Relaxed structures: KSiH3

In KSiH3, one Si atom in 8 was replaced by Ga or Ge. All runs used one cell of 40 atoms, in which the atoms and the lattice relaxed.

Ga substituting for Si in KSiH3 (Pnma), 1 in 8, spin-polarized, relaxed in HSE06:
40
Lattice="0.0122 5.4084 6.8896 0.0122 -5.4084 6.8896 8.9076 0 0.016" pbc="T T T"
H 8.203 -0.196 1.375
H 1.093 -1.299 2.125
H 3.733 -0.212 2.087
Si 8.487 -1.324 2.396
K 6.102 1.352 2.403
K 2.833 -1.366 4.536
H 5.192 -2.939 4.811
H 5.156 0.23 4.838
Ga 0.278 1.352 4.75
H 7.589 1.352 4.809
H 5.156 2.474 4.838
H 3.394 -4.056 5.547
H 0.732 -2.939 5.476
H 0.805 0.061 5.557
H 3.364 1.352 5.591
H 0.805 2.644 5.557
Si 4.9 -4.056 5.839
K 7.251 -1.375 5.812
K 7.251 4.08 5.812
Si 4.875 1.352 5.859
K 1.696 -4.056 7.86
Si 4.048 -1.374 7.949
Si 4.048 4.079 7.949
K 1.725 1.352 7.964
H 5.554 -1.378 8.238
H 8.241 -0.27 8.244
H 8.241 2.975 8.244
H 5.554 4.083 8.238
H 8.215 -2.508 8.265
H 3.746 -2.492 8.976
H 1.105 -1.405 9.015
H 3.756 -0.253 8.972
H 3.756 2.957 8.972
K 6.155 1.352 9.245
Si 8.5 -1.38 9.286
Si 0.452 1.352 11.34
K 2.845 -1.338 11.425
H 7.853 1.352 11.642
H 5.204 0.235 11.701
H 0.744 0.234 12.365

Ga substituting for Si in KSiH3 (Pnma), 1 in 8, spin-polarized, relaxed in PBEsol:
40
Lattice="0.0052 5.1689 6.7537 0.0052 -5.1689 6.7537 8.7044 0 0.0071" pbc="T T T"
H 8.049 -0.124 1.327
H 1.166 -1.238 2.042
H 3.671 -0.159 2.027
Si 8.356 -1.234 2.383
K 5.972 1.292 2.4
K 2.747 -1.295 4.379
Ga 0.188 1.292 4.632
H 5.045 -2.759 4.705
H 5.014 0.168 4.727
H 5.014 2.417 4.727
H 7.295 1.292 4.834
H 3.221 -3.877 5.396
H 0.683 -2.758 5.368
H 0.755 0.012 5.445
H 0.755 2.572 5.445
H 3.201 1.292 5.456
Si 4.73 -3.877 5.75
K 7.062 -1.319 5.752
Si 4.722 1.292 5.767
K 7.062 3.904 5.752
K 1.667 -3.877 7.665
Si 4.005 -1.305 7.74
Si 4.005 3.89 7.74
K 1.67 1.292 7.752
H 8.054 -2.46 8.081
H 5.513 -1.313 8.097
H 8.055 -0.223 8.103
H 8.055 2.808 8.103
H 5.513 3.898 8.097
H 3.676 -2.425 8.78
H 1.171 -1.346 8.796
H 3.69 -0.185 8.781
H 3.69 2.769 8.781
Si 8.362 -1.35 9.137
K 6.018 1.292 9.104
K 2.752 -1.289 11.133
Si 0.38 1.292 11.08
H 7.572 1.292 11.425
H 5.05 0.174 11.459
H 0.688 0.174 12.122

Ga substituting for Si in KSiH3 (Pnma), 1 in 8, spin-polarized, relaxed in r2SCAN:
40
Lattice="0.0081 5.3368 6.8534 0.0081 -5.3368 6.8534 8.8288 0 0.0108" pbc="T T T"
H 8.143 -0.182 1.342
H 1.11 -1.284 2.097
H 3.713 -0.201 2.085
Si 8.428 -1.3 2.371
K 6.057 1.334 2.401
K 2.789 -1.349 4.49
Ga 0.263 1.334 4.731
H 5.131 -2.887 4.766
H 5.097 0.213 4.791
H 7.506 1.334 4.808
H 5.097 2.456 4.791
H 3.336 -4.003 5.502
H 0.708 -2.886 5.469
H 0.784 0.054 5.542
H 3.305 1.334 5.536
H 0.784 2.614 5.542
Si 4.841 -4.003 5.794
K 7.17 -1.353 5.797
Si 4.813 1.334 5.811
K 7.17 4.021 5.797
K 1.687 -4.003 7.82
Si 4.021 -1.351 7.911
K 1.709 1.334 7.903
Si 4.021 4.019 7.911
H 8.152 -2.487 8.195
H 5.526 -1.355 8.201
H 8.17 -0.253 8.193
H 8.17 2.921 8.193
H 5.526 4.023 8.201
H 3.721 -2.468 8.939
H 3.731 -0.231 8.935
H 3.731 2.9 8.935
H 1.118 -1.384 8.95
Si 8.436 -1.368 9.225
K 6.104 1.334 9.212
K 2.797 -1.319 11.343
Si 0.429 1.334 11.296
H 5.139 0.218 11.619
H 7.752 1.334 11.587
H 0.716 0.218 12.322

Ge substituting for Si in KSiH3 (Pnma), 1 in 8, relaxed in HSE06:
40
Lattice="0.0122 5.4225 6.8793 0.0122 -5.4225 6.8793 8.8552 0 0.0161" pbc="T T T"
H 8.139 -0.239 1.385
H 1.079 -1.356 2.117
H 3.71 -0.232 2.081
Si 8.424 -1.37 2.4
K 6.072 1.356 2.381
K 2.801 -1.368 4.526
Ge 0.452 1.356 4.461
H 5.154 -2.949 4.82
H 5.151 0.236 4.818
H 7.745 1.356 4.81
H 5.151 2.475 4.818
H 0.723 -2.948 5.501
H 0.743 0.2 5.548
H 0.743 2.511 5.548
H 3.355 -4.067 5.557
H 3.357 1.356 5.568
Si 4.861 -4.067 5.846
K 7.215 -1.358 5.814
Si 4.865 1.356 5.843
K 7.215 4.07 5.814
K 1.666 -4.067 7.928
Si 4.019 -1.363 7.933
Si 4.019 4.074 7.933
K 1.674 1.356 7.955
H 5.525 -1.364 8.221
H 8.161 -0.235 8.239
H 8.161 2.946 8.239
H 5.525 4.076 8.221
H 8.151 -2.473 8.264
H 3.722 -2.479 8.961
H 1.091 -1.355 8.996
H 3.727 -0.241 8.955
H 3.727 2.952 8.955
Si 8.436 -1.341 9.279
K 6.094 1.356 9.253
K 2.813 -1.343 11.406
Si 0.439 1.356 11.356
H 5.166 0.237 11.7
H 7.789 1.356 11.664
H 0.736 0.237 12.381

Ge substituting for Si in KSiH3 (Pnma), 1 in 8, relaxed in PBEsol:
40
Lattice="0.0123 5.2187 6.7466 0.0123 -5.2187 6.7466 8.6355 0 0.0163" pbc="T T T"
H 7.955 -0.195 1.366
H 1.14 -1.313 2.05
H 3.635 -0.178 2.038
Si 8.26 -1.336 2.39
K 5.939 1.305 2.384
Ge 0.395 1.305 4.35
K 2.717 -1.315 4.387
H 5.006 -2.795 4.725
H 5.009 0.183 4.722
H 5.009 2.426 4.722
H 7.468 1.305 4.76
H 3.183 -3.914 5.422
H 0.686 -2.793 5.388
H 0.707 0.15 5.45
H 3.192 1.305 5.432
H 0.707 2.459 5.45
Si 4.694 -3.914 5.768
K 7.022 -1.312 5.754
Si 4.705 1.305 5.764
K 7.022 3.921 5.754
K 1.626 -3.914 7.73
Si 3.967 -1.313 7.742
Si 3.967 3.922 7.742
K 1.653 1.305 7.754
H 7.967 -2.414 8.112
H 5.477 -1.315 8.092
H 7.981 -0.174 8.072
H 7.981 2.783 8.072
H 5.477 3.925 8.092
H 3.647 -2.431 8.784
H 1.153 -1.297 8.796
H 3.655 -0.19 8.782
H 3.655 2.8 8.782
Si 8.273 -1.273 9.137
K 5.951 1.305 9.122
K 2.729 -1.294 11.134
Si 0.376 1.305 11.095
H 5.018 0.185 11.472
H 7.504 1.305 11.468
H 0.698 0.184 12.135

Ge substituting for Si in KSiH3 (Pnma), 1 in 8, relaxed in r2SCAN:
40
Lattice="0.0114 5.3564 6.8453 0.0114 -5.3564 6.8453 8.7745 0 0.0151" pbc="T T T"
H 8.075 -0.226 1.366
H 1.092 -1.341 2.098
H 3.685 -0.216 2.085
Si 8.357 -1.359 2.378
K 6.031 1.339 2.385
Ge 0.444 1.339 4.449
K 2.758 -1.349 4.484
H 5.096 -2.9 4.78
H 5.095 0.22 4.778
H 7.661 1.339 4.789
H 5.095 2.458 4.778
H 3.3 -4.017 5.517
H 0.705 -2.899 5.489
H 0.724 0.188 5.536
H 3.305 1.339 5.528
H 0.724 2.49 5.536
Si 4.805 -4.017 5.805
K 7.135 -1.343 5.803
Si 4.811 1.339 5.803
K 7.135 4.021 5.803
K 1.659 -4.017 7.876
Si 3.991 -1.346 7.903
K 1.673 1.339 7.898
Si 3.991 4.024 7.903
H 8.086 -2.453 8.211
H 5.496 -1.348 8.19
H 8.098 -0.216 8.181
H 8.098 2.894 8.181
H 5.496 4.026 8.19
H 3.696 -2.462 8.93
H 1.103 -1.337 8.944
H 3.702 -0.225 8.926
H 3.702 2.904 8.926
Si 8.369 -1.319 9.223
K 6.048 1.339 9.225
K 2.77 -1.329 11.329
Si 0.422 1.339 11.31
H 5.107 0.222 11.625
H 7.693 1.339 11.617
H 0.717 0.221 12.334
